Relaxed structures: CsAuF4

In CsAuF4, every Cs atom was replaced by Na, K or Rb. Each began in the structure of CsAuF4, and the atoms and the lattice relaxed within its symmetry.

CsAuF4 (P4/mmm), unstable to distortion according to a learned potential, relaxed in PBEsol (GPAW):
{"group": "P4/mmm", "cell": {"a": 4.3, "c": 6.436}, "sites": [["Au", "1d", 0.5, 0.5, 0.5], ["Cs", "1a", 0, 0, 0], ["F", "2e", 0, 0.5, 0.5], ["F", "2h", 0.5, 0.5, 0.1899]]}

CsAuF4 (P4/mmm), unstable to distortion according to a learned potential, relaxed in SG4 (VASP):
{"group": "P4/mmm", "cell": {"a": 4.295, "c": 6.464}, "sites": [["Au", "1d", 0.5, 0.5, 0.5], ["Cs", "1a", 0, 0, 0], ["F", "2e", 0, 0.5, 0.5], ["F", "2h", 0.5, 0.5, 0.1946]]}

NaAuF4 (P4/mmm), unstable to distortion according to a learned potential, relaxed in PBEsol (GPAW):
{"group": "P4/mmm", "cell": {"a": 4.25, "c": 6.375}, "sites": [["Au", "1d", 0.5, 0.5, 0.5], ["F", "2e", 0, 0.5, 0.5], ["F", "2h", 0.5, 0.5, 0.1857], ["Na", "1a", 0, 0, 0]]}

NaAuF4 (P4/mmm), unstable to distortion according to a learned potential, relaxed in SG4 (VASP):
{"group": "P4/mmm", "cell": {"a": 4.237, "c": 6.373}, "sites": [["Au", "1d", 0.5, 0.5, 0.5], ["F", "2e", 0, 0.5, 0.5], ["F", "2h", 0.5, 0.5, 0.1889], ["Na", "1a", 0, 0, 0]]}

NaAuF4 (P4/mmm), unstable to distortion according to a learned potential, relaxed in LDA (SIESTA):
{"group": "P4/mmm", "cell": {"a": 4.173, "c": 6.203}, "sites": [["Au", "1d", 0.5, 0.5, 0.5], ["F", "2e", 0, 0.5, 0.5], ["F", "2h", 0.5, 0.5, 0.1811], ["Na", "1a", 0, 0, 0]]}

KAuF4 (P4/mmm), unstable to distortion according to a learned potential, relaxed in r2SCAN (VASP):
{"group": "P4/mmm", "cell": {"a": 4.243, "c": 6.361}, "sites": [["Au", "1d", 0.5, 0.5, 0.5], ["F", "2e", 0, 0.5, 0.5], ["F", "2h", 0.5, 0.5, 0.1883], ["K", "1a", 0, 0, 0]]}

KAuF4 (P4/mmm), unstable to distortion according to a learned potential, relaxed in PBEsol (GPAW):
{"group": "P4/mmm", "cell": {"a": 4.266, "c": 6.388}, "sites": [["Au", "1d", 0.5, 0.5, 0.5], ["F", "2e", 0, 0.5, 0.5], ["F", "2h", 0.5, 0.5, 0.1868], ["K", "1a", 0, 0, 0]]}

KAuF4 (P4/mmm), unstable to distortion according to a learned potential, relaxed in SG4 (VASP):
{"group": "P4/mmm", "cell": {"a": 4.259, "c": 6.401}, "sites": [["Au", "1d", 0.5, 0.5, 0.5], ["F", "2e", 0, 0.5, 0.5], ["F", "2h", 0.5, 0.5, 0.1908], ["K", "1a", 0, 0, 0]]}

KAuF4 (P4/mmm), unstable to distortion according to a learned potential, relaxed in LDA (SIESTA):
{"group": "P4/mmm", "cell": {"a": 4.182, "c": 6.211}, "sites": [["Au", "1d", 0.5, 0.5, 0.5], ["F", "2e", 0, 0.5, 0.5], ["F", "2h", 0.5, 0.5, 0.1816], ["K", "1a", 0, 0, 0]]}

RbAuF4 (P4/mmm), unstable to distortion according to a learned potential, relaxed in r2SCAN (VASP):
{"group": "P4/mmm", "cell": {"a": 4.258, "c": 6.371}, "sites": [["Au", "1d", 0.5, 0.5, 0.5], ["F", "2e", 0, 0.5, 0.5], ["F", "2h", 0.5, 0.5, 0.1892], ["Rb", "1a", 0, 0, 0]]}

RbAuF4 (P4/mmm), unstable to distortion according to a learned potential, relaxed in PBEsol (GPAW):
{"group": "P4/mmm", "cell": {"a": 4.278, "c": 6.402}, "sites": [["Au", "1d", 0.5, 0.5, 0.5], ["F", "2e", 0, 0.5, 0.5], ["F", "2h", 0.5, 0.5, 0.1878], ["Rb", "1a", 0, 0, 0]]}

RbAuF4 (P4/mmm), unstable to distortion according to a learned potential, relaxed in SG4 (VASP):
{"group": "P4/mmm", "cell": {"a": 4.273, "c": 6.423}, "sites": [["Au", "1d", 0.5, 0.5, 0.5], ["F", "2e", 0, 0.5, 0.5], ["F", "2h", 0.5, 0.5, 0.1921], ["Rb", "1a", 0, 0, 0]]}

RbAuF4 (P4/mmm), unstable to distortion according to a learned potential, relaxed in LDA (SIESTA):
{"group": "P4/mmm", "cell": {"a": 4.191, "c": 6.207}, "sites": [["Au", "1d", 0.5, 0.5, 0.5], ["F", "2e", 0, 0.5, 0.5], ["F", "2h", 0.5, 0.5, 0.1819], ["Rb", "1a", 0, 0, 0]]}

RbAuF4 (P4/mmm), held on the lattice of CsAuF4, relaxed in r2SCAN (VASP):
{"group": "P4/mmm", "cell": {"a": 4.288, "c": 6.405}, "sites": [["Au", "1d", 0.5, 0.5, 0.5], ["F", "2e", 0, 0.5, 0.5], ["F", "2h", 0.5, 0.5, 0.1909], ["Rb", "1a", 0, 0, 0]]}

RbAuF4 (P4/mmm), held on the lattice of CsAuF4, relaxed in PBEsol (GPAW):
{"group": "P4/mmm", "cell": {"a": 4.3, "c": 6.435}, "sites": [["Au", "1d", 0.5, 0.5, 0.5], ["F", "2e", 0, 0.5, 0.5], ["F", "2h", 0.5, 0.5, 0.1893], ["Rb", "1a", 0, 0, 0]]}

RbAuF4 (P4/mmm), held on the lattice of CsAuF4, relaxed in SG4 (VASP):
{"group": "P4/mmm", "cell": {"a": 4.295, "c": 6.466}, "sites": [["Au", "1d", 0.5, 0.5, 0.5], ["F", "2e", 0, 0.5, 0.5], ["F", "2h", 0.5, 0.5, 0.1941], ["Rb", "1a", 0, 0, 0]]}

RbAuF4 (P4/mmm), held on the lattice of CsAuF4, relaxed in LDA (SIESTA):
{"group": "P4/mmm", "cell": {"a": 4.212, "c": 6.211}, "sites": [["Au", "1d", 0.5, 0.5, 0.5], ["F", "2e", 0, 0.5, 0.5], ["F", "2h", 0.5, 0.5, 0.1823], ["Rb", "1a", 0, 0, 0]]}
